Relaxed structures: GaFeO3

In GaFeO3, every Fe atom was replaced by Al, Ti or Ni. Each began in the structure of GaFeO3, and the atoms and the lattice relaxed within its symmetry.

GaTiO3 (R-3), relaxed in PBEsol (VASP):
{"group": "R-3", "cell": {"a": 5.0, "c": 14.02}, "sites": [["Ga", "6c", 0, 0, 0.3542], ["O", "18f", 0.0008, 0.3083, 0.2516], ["Ti", "6c", 0, 0, 0.1513]]}

GaAlO3 (R-3), held on the lattice of GaFeO3, relaxed in PBEsol (VASP):
{"group": "R-3", "cell": {"a": 5.03, "c": 13.54}, "sites": [["Al", "6c", 0, 0, 0.1511], ["Ga", "6c", 0, 0, 0.3601], ["O", "18f", 0.0092, 0.3084, 0.7531]]}
